Relaxed structures: WMoGeSi3

In WMoGeSi3, every Mo atom was replaced by V, Ru or Ta. Each began in the structure of WMoGeSi3, and the atoms and the lattice relaxed within its symmetry.

WMoGeSi3 (P4mm), relaxed in PBEsol (GPAW):
{"group": "P4mm", "cell": {"a": 3.227, "c": 7.921}, "sites": [["Ge", "1b", 0.5, 0.5, 0.1651], ["Mo", "1b", 0.5, 0.5, 0.5022], ["Si", "1a", 0, 0, 0.3423], ["Si", "1a", 0, 0, 0.6659], ["Si", "1b", 0.5, 0.5, 0.8308], ["W", "1a", 0, 0, 0.9937]]}
